Relaxed structures: Mo4S3Se4Te

One point defect at a time was put into Mo4S3Se4Te: Mo vacancy (next to 3 S, 1 Se and 2 Te); Mo vacancy (next to 3 S, 2 Se and 1 Te). The perfect cell has 24 atoms. Its lattice was held, and the atoms relaxed.

A neutral Mo vacancy (next to 3 S, 1 Se and 2 Te) in Mo4S3Se4Te (Pm), 24-atom cell, relaxed in PBE+D3(BJ) (VASP):
23
Lattice="-5.6268 3.2549 0.0303 5.6268 3.2549 -0.0303 0.0738 3.2549 -12.6245" pbc="T T T"
Te 1.927 6.616 -11.27
Te -3.7 6.404 -11.24
Se -0.735 4.882 -10.968
Se -0.954 8.137 -10.891
Mo -1.817 6.439 -9.205
Mo 3.81 6.581 -9.235
Mo 0.941 8.137 -9.176
S 1.834 3.37 -7.982
S 1.834 6.395 -7.982
S 4.655 4.882 -7.753
S -0.904 4.882 -7.748
Se -1.846 3.256 -4.87
Se -4.642 4.882 -4.884
Se 0.982 4.882 -4.912
Se -1.846 6.509 -4.87
Mo -0.875 1.627 -3.197
Mo -3.72 3.254 -3.175
Mo 1.906 3.256 -3.205
Mo -0.879 4.882 -3.203
S 0.992 1.627 -1.69
S 0.98 4.882 -1.698
Se -1.811 3.256 -1.5
Se 3.816 3.253 -1.53

A neutral Mo vacancy (next to 3 S, 2 Se and 1 Te) in Mo4S3Se4Te (Pm), 24-atom cell, relaxed in PBE+D3(BJ) (VASP):
23
Lattice="-5.6268 3.2549 0.0303 5.6268 3.2549 -0.0303 0.0738 3.2549 -12.6245" pbc="T T T"
Te -4.374 6.51 -11.452
Te 1.898 6.51 -11.175
Se -1.003 4.979 -10.873
Se -1.003 8.04 -10.873
Mo 3.817 6.51 -9.279
Mo 0.958 4.82 -9.191
Mo 0.958 8.2 -9.191
S -3.328 6.51 -8.147
S 4.847 4.956 -7.755
S 1.956 6.51 -7.794
S -0.78 4.808 -7.725
Se -1.837 3.255 -4.861
Se -4.637 4.888 -4.882
Se 0.99 4.877 -4.912
Se -1.829 6.51 -4.866
Mo -0.87 1.63 -3.192
Mo -3.715 3.255 -3.175
Mo 1.923 3.255 -3.207
Mo -0.87 4.88 -3.192
S 0.997 1.637 -1.701
S 0.997 4.873 -1.701
Se -1.817 3.255 -1.491
Se 3.821 3.255 -1.523
